Relaxed structures: ScIn3GaN5

Films of ScIn3GaN5 with (11-20) faces were cut to different thicknesses. Each has the bulk's composition, and bare surfaces. Indices refer to the conventional cell of the ordered crystal (R3m). The in-plane lattice was held at the bulk's, and all atoms relaxed.

ScIn3GaN5 (R3m), relaxed in HSE06:
{"group": "R3m", "cell": {"a": 3.443, "c": 42.139}, "sites": [["Ga", "3a", 0, 0, 0.201], ["In", "3a", 0, 0, 0.4], ["In", "3a", 0, 0, 0.5983], ["In", "3a", 0, 0, 0.8026], ["N", "3a", 0, 0, 0.048], ["N", "3a", 0, 0, 0.2468], ["N", "3a", 0, 0, 0.451], ["N", "3a", 0, 0, 0.6496], ["N", "3a", 0, 0, 0.8541], ["Sc", "3a", 0, 0, 0.9986]]}

The (11-20) surface of ScIn3GaN5 (R3m), 3.4 Å film, relaxed in HSE06:
20
Lattice="14.1885 0.0009 0 -0.8354 5.903 0 0 0 14.7201" pbc="T T F"
N 9.332 0.058 6.435
N 3.359 1.932 6.358
Sc -0.265 2.553 6.433
N 11.978 2.347 6.49
In 11.266 0.489 6.908
N 5.724 3.887 6.943
N 0.386 4.359 6.931
In 2.609 0.123 6.97
Ga 5.075 2.178 6.953
In 7.706 4.214 7.117
In 8.124 1.263 7.603
In 2.191 3.074 7.75
N 6.141 0.936 7.777
N 0.803 1.407 7.789
In 10.848 3.44 7.812
Ga 4.657 5.13 7.767
N 11.561 5.298 8.23
N 8.915 3.01 8.285
Sc -0.683 5.505 8.287
N 2.941 4.883 8.362

The (11-20) surface of ScIn3GaN5 (R3m), 3.4 Å film, relaxed in PBEsol:
20
Lattice="14.1752 0 0 -0.8349 5.8999 0 0 0 14.7201" pbc="T T F"
N 3.35 1.93 6.332
N 9.314 0.08 6.4
Sc -0.242 2.519 6.414
N 11.983 2.351 6.487
In 11.255 0.492 6.92
N 5.703 3.901 6.901
N 0.385 4.329 6.926
In 2.606 0.112 6.968
Ga 5.064 2.181 6.952
In 7.695 4.228 7.118
In 8.112 1.278 7.602
N 6.121 0.952 7.819
N 0.802 1.379 7.794
In 2.189 3.062 7.752
In 10.838 3.442 7.8
Ga 4.646 5.131 7.768
N 11.566 5.301 8.233
N 8.896 3.03 8.32
Sc -0.659 5.469 8.306
N 2.932 4.88 8.388

The (11-20) surface of ScIn3GaN5 (R3m), 3.4 Å film, relaxed in r2SCAN:
20
Lattice="14.2216 0.0011 0 -0.8372 5.9161 0 0 0 14.7201" pbc="T T F"
N 9.348 0.073 6.415
N 3.368 1.94 6.352
Sc -0.253 2.544 6.411
N 12.014 2.359 6.485
In 11.294 0.492 6.906
N 5.728 3.897 6.935
N 0.387 4.355 6.934
In 2.613 0.117 6.957
Ga 5.083 2.183 6.955
In 7.722 4.231 7.108
In 8.141 1.273 7.613
N 6.146 0.939 7.785
N 0.805 1.397 7.786
In 2.194 3.075 7.764
In 10.875 3.45 7.814
Ga 4.665 5.141 7.765
N 11.595 5.317 8.236
N 8.929 3.031 8.305
Sc -0.672 5.502 8.309
N 2.949 4.898 8.368

The (11-20) surface of ScIn3GaN5 (R3m), 3.4 Å film, relaxed in r2SCAN+rVV10:
20
Lattice="14.1879 0.0018 0 -0.835 5.9 0 0 0 14.7201" pbc="T T F"
N 3.351 1.945 6.344
N 9.329 0.067 6.408
Sc -0.244 2.528 6.4
N 11.989 2.352 6.476
In 2.603 0.119 6.947
In 11.274 0.485 6.904
Ga 5.066 2.186 6.95
N 5.709 3.899 6.928
N 0.385 4.34 6.927
In 7.706 4.213 7.113
In 8.123 1.263 7.607
N 6.127 0.949 7.793
N 0.803 1.39 7.793
In 2.185 3.069 7.773
In 10.856 3.435 7.816
Ga 4.648 5.136 7.77
N 11.572 5.302 8.244
N 8.912 3.017 8.312
Sc -0.662 5.478 8.32
N 2.934 4.895 8.376

The (11-20) surface of ScIn3GaN5 (R3m), 5.2 Å film, relaxed in HSE06:
30
Lattice="14.1885 0.0009 0 -0.8354 5.903 0 0 0 16.4402" pbc="T T F"
N 9.136 0.271 6.392
N 3.49 1.509 6.427
N 11.915 2.616 6.487
Sc -0.324 2.91 6.501
In 11.13 0.727 6.607
In 7.74 4.217 6.631
N 0.076 4.87 6.571
In 2.034 5.467 6.62
N 5.747 3.716 6.652
Ga 5.245 1.934 6.821
N 6.135 0.794 8.22
In 8.274 1.143 8.22
N 0.462 1.978 8.22
In 2.551 2.391 8.22
N 8.821 3.192 8.22
In 10.96 3.515 8.22
N 3.084 4.444 8.22
Ga 4.989 4.693 8.22
N 11.309 5.595 8.22
Sc -0.797 5.81 8.22
Ga 5.245 1.934 9.62
In 11.13 0.727 9.833
N 5.747 3.716 9.789
In 7.74 4.217 9.809
In 2.034 5.467 9.82
Sc -0.324 2.91 9.939
N 0.076 4.87 9.869
N 9.136 0.271 10.049
N 3.49 1.509 10.013
N 11.915 2.616 9.953

The (11-20) surface of ScIn3GaN5 (R3m), 5.2 Å film, relaxed in PBEsol:
30
Lattice="14.1752 0 0 -0.8349 5.8999 0 0 0 16.4402" pbc="T T F"
N 9.111 0.289 6.359
N 3.476 1.518 6.401
N 11.923 2.619 6.483
Sc -0.298 2.888 6.493
In 11.118 0.731 6.609
N 5.727 3.726 6.634
In 7.733 4.219 6.634
N 0.063 4.855 6.575
In 2.022 5.465 6.626
Ga 5.235 1.937 6.824
N 6.126 0.788 8.22
In 8.272 1.137 8.22
N 0.456 1.963 8.22
In 2.548 2.38 8.22
N 8.825 3.19 8.22
In 10.971 3.508 8.22
N 3.087 4.435 8.22
Ga 4.992 4.689 8.22
N 11.301 5.593 8.22
Sc -0.797 5.796 8.22
Ga 5.235 1.937 9.616
In 11.118 0.731 9.831
N 5.727 3.726 9.806
In 7.733 4.219 9.806
In 2.022 5.465 9.814
Sc -0.298 2.888 9.947
N 0.063 4.855 9.866
N 3.476 1.518 10.039
N 11.923 2.619 9.957
N 9.111 0.289 10.081

The (11-20) surface of ScIn3GaN5 (R3m), 5.2 Å film, relaxed in r2SCAN:
30
Lattice="14.2216 0.0011 0 -0.8372 5.9161 0 0 0 16.4402" pbc="T T F"
N 9.148 0.282 6.376
N 3.498 1.518 6.415
N 11.95 2.628 6.484
Sc -0.312 2.904 6.485
In 11.157 0.73 6.599
N 5.748 3.729 6.647
In 7.756 4.226 6.621
N 0.076 4.874 6.569
In 2.043 5.475 6.612
Ga 5.254 1.942 6.82
N 6.142 0.793 8.22
In 8.291 1.145 8.22
N 0.461 1.977 8.22
In 2.555 2.392 8.22
N 8.841 3.202 8.22
In 10.989 3.524 8.22
N 3.099 4.452 8.22
Ga 5.003 4.705 8.22
N 11.337 5.61 8.22
Sc -0.797 5.819 8.22
Ga 5.254 1.942 9.621
In 11.157 0.73 9.842
N 5.748 3.729 9.793
In 7.756 4.226 9.819
In 2.043 5.475 9.828
N 0.076 4.874 9.871
N 3.498 1.518 10.025
N 11.95 2.628 9.956
Sc -0.312 2.904 9.956
N 9.148 0.282 10.064

The (11-20) surface of ScIn3GaN5 (R3m), 5.2 Å film, relaxed in r2SCAN+rVV10:
30
Lattice="14.1879 0.0018 0 -0.835 5.9 0 0 0 16.4402" pbc="T T F"
N 9.122 0.287 6.374
N 3.486 1.515 6.413
N 11.921 2.627 6.482
Sc -0.306 2.89 6.48
In 11.131 0.729 6.599
N 5.734 3.723 6.647
In 7.741 4.214 6.622
N 0.074 4.86 6.568
In 2.041 5.456 6.612
Ga 5.242 1.937 6.819
N 6.126 0.793 8.22
In 8.272 1.141 8.22
N 0.457 1.97 8.22
In 2.549 2.382 8.22
N 8.822 3.195 8.22
In 10.966 3.514 8.22
N 3.093 4.438 8.22
Ga 4.993 4.694 8.22
N 11.308 5.598 8.22
Sc -0.795 5.798 8.22
Ga 5.242 1.937 9.621
In 11.131 0.729 9.841
N 5.734 3.723 9.793
In 7.741 4.214 9.819
In 2.041 5.456 9.828
N 0.074 4.86 9.873
N 3.486 1.515 10.027
N 11.921 2.627 9.959
Sc -0.306 2.89 9.96
N 9.122 0.287 10.066

The (11-20) surface of ScIn3GaN5 (R3m), 6.9 Å film, relaxed in HSE06:
40
Lattice="14.1885 0.0009 0 -0.8354 5.903 0 0 0 18.1604" pbc="T T F"
N 9.15 0.259 6.365
N 3.501 1.529 6.436
N 11.899 2.613 6.466
Sc -0.34 2.941 6.462
In 11.141 0.712 6.645
N 0.079 4.891 6.6
In 7.723 4.227 6.69
In 2.039 5.496 6.67
N 5.743 3.702 6.766
Ga 5.24 1.919 6.946
In 8.284 1.13 8.141
In 2.525 2.414 8.148
In 10.916 3.515 8.124
N 6.144 0.798 8.238
N 0.422 2.02 8.16
N 8.789 3.191 8.212
N 3.058 4.472 8.238
Ga 4.969 4.714 8.211
N 11.336 5.591 8.195
Sc -0.787 5.852 8.205
N 9.207 0.24 9.948
N 3.475 1.521 9.922
Ga 5.387 1.762 9.95
N 5.726 3.75 9.923
In 11.334 0.564 10.036
N 11.754 2.64 9.965
Sc -0.369 2.9 9.955
In 7.866 4.082 10.02
N 0.004 4.972 10
In 2.107 5.366 10.013
Ga 4.822 4.871 11.214
N 6.161 0.751 11.395
In 8.141 1.275 11.47
In 2.456 2.544 11.491
In 10.724 3.664 11.515
N 0.496 1.94 11.56
N 3.084 4.481 11.725
N 11.482 5.564 11.695
Sc -0.758 5.892 11.698
N 8.732 3.211 11.796

The (11-20) surface of ScIn3GaN5 (R3m), 6.9 Å film, relaxed in PBEsol:
40
Lattice="14.1752 0 0 -0.8349 5.8999 0 0 0 18.1604" pbc="T T F"
N 9.127 0.281 6.331
N 3.487 1.541 6.41
N 11.906 2.618 6.463
Sc -0.316 2.918 6.452
N 0.067 4.875 6.612
In 11.129 0.716 6.653
In 7.714 4.234 6.696
In 2.027 5.495 6.681
N 5.722 3.71 6.752
Ga 5.228 1.92 6.949
In 8.28 1.129 8.139
In 2.515 2.407 8.146
In 10.919 3.512 8.123
N 6.136 0.795 8.239
N 0.413 2.005 8.158
N 8.788 3.192 8.214
N 3.058 4.465 8.244
Ga 4.97 4.71 8.218
N 11.334 5.589 8.197
Sc -0.781 5.838 8.217
N 9.205 0.242 9.946
N 3.476 1.515 9.916
Ga 5.387 1.76 9.942
Sc -0.364 2.888 9.943
N 5.718 3.745 9.921
In 11.336 0.562 10.038
N 11.751 2.639 9.963
In 7.862 4.079 10.022
N -0.004 4.955 10.002
In 2.098 5.357 10.014
Ga 4.811 4.87 11.212
N 6.139 0.76 11.408
In 8.132 1.284 11.464
N 0.484 1.925 11.549
In 2.444 2.545 11.479
In 10.711 3.666 11.507
N 11.488 5.568 11.697
Sc -0.733 5.868 11.708
N 8.71 3.23 11.829
N 3.07 4.491 11.75

The (11-20) surface of ScIn3GaN5 (R3m), 6.9 Å film, relaxed in r2SCAN:
40
Lattice="14.2216 0.0011 0 -0.8372 5.9161 0 0 0 18.1604" pbc="T T F"
N 9.163 0.271 6.345
N 3.51 1.54 6.421
Sc -0.328 2.935 6.442
N 11.934 2.625 6.458
In 11.168 0.715 6.638
N 0.078 4.896 6.597
In 7.739 4.238 6.68
In 2.048 5.505 6.66
N 5.746 3.713 6.766
Ga 5.249 1.925 6.943
In 8.3 1.133 8.137
In 2.528 2.419 8.145
In 10.943 3.524 8.12
N 6.151 0.799 8.236
N 0.421 2.019 8.156
N 8.809 3.2 8.212
N 3.07 4.482 8.24
Ga 4.981 4.725 8.213
N 11.366 5.606 8.197
Sc -0.785 5.86 8.206
N 9.227 0.242 9.949
N 3.489 1.524 9.92
Ga 5.399 1.767 9.947
N 5.733 3.757 9.924
In 11.362 0.566 10.041
N 11.785 2.648 9.964
Sc -0.366 2.902 9.954
In 7.882 4.091 10.023
N 0.002 4.978 10.004
In 2.11 5.377 10.016
Ga 4.831 4.883 11.217
N 6.164 0.755 11.394
In 8.158 1.279 11.48
In 2.466 2.547 11.5
In 10.75 3.673 11.523
N 0.497 1.938 11.564
N 3.091 4.498 11.739
N 11.516 5.583 11.702
Sc -0.746 5.893 11.718
N 8.744 3.229 11.815

The (11-20) surface of ScIn3GaN5 (R3m), 6.9 Å film, relaxed in r2SCAN+rVV10:
40
Lattice="14.1879 0.0018 0 -0.835 5.9 0 0 0 18.1604" pbc="T T F"
N 9.138 0.276 6.344
N 3.499 1.538 6.419
Sc -0.322 2.921 6.438
N 11.906 2.623 6.457
In 11.142 0.714 6.639
N 0.077 4.881 6.596
In 7.723 4.227 6.681
In 2.046 5.487 6.662
N 5.731 3.707 6.766
Ga 5.237 1.92 6.944
In 8.281 1.129 8.14
In 2.522 2.41 8.147
In 10.919 3.514 8.122
N 6.136 0.798 8.24
N 0.418 2.012 8.158
N 8.788 3.194 8.215
N 3.064 4.469 8.244
Ga 4.971 4.713 8.218
N 11.338 5.593 8.199
Sc -0.783 5.84 8.208
N 9.206 0.244 9.946
N 3.481 1.519 9.916
Ga 5.389 1.763 9.942
N 5.718 3.748 9.921
In 11.337 0.564 10.039
N 11.755 2.643 9.962
Sc -0.365 2.89 9.953
In 7.864 4.079 10.02
N 0 4.962 10.003
In 2.104 5.36 10.013
Ga 4.819 4.87 11.217
N 6.148 0.757 11.394
In 8.141 1.277 11.479
In 2.463 2.537 11.498
In 10.725 3.664 11.521
N 0.495 1.931 11.565
N 3.081 4.488 11.741
N 11.488 5.573 11.703
Sc -0.739 5.871 11.723
N 8.72 3.226 11.817
